Relaxed structures: AlPO4

Films of AlPO4 with (001) faces were cut to different thicknesses. Each has the bulk's composition, and bare surfaces. The in-plane lattice was held at the bulk's, and all atoms relaxed.

The (001) surface of AlPO4 (P21), 9.0 Å film, relaxed in PBE (VASP):
24
Lattice="5.1007 0 0 0 8.4812 0 0 0 21.7863" pbc="T T F"
O 3.92 8.292 7.329
O 4.228 4.566 7.873
O 2.761 1.92 8.315
P 3.271 0.436 8.497
Al 2.99 3.552 8.696
O 1.448 4.322 8.968
P 0.02 4.832 9.109
O 2.024 8.154 9.058
O 5.089 6.252 9.621
O 4.265 0.531 9.742
Al 0.518 7.923 9.816
O 4.248 3.895 10.131
O 0.846 8.136 11.655
Al 4.576 3.682 11.97
O 0.829 4.772 12.044
O 0.005 2.012 12.165
P 5.074 0.592 12.677
O 3.07 3.913 12.728
O 3.646 0.081 12.819
Al 2.104 7.792 13.09
P 1.823 4.676 13.289
O 2.333 6.161 13.471
O 0.866 0.326 13.913
O 1.174 4.051 14.457
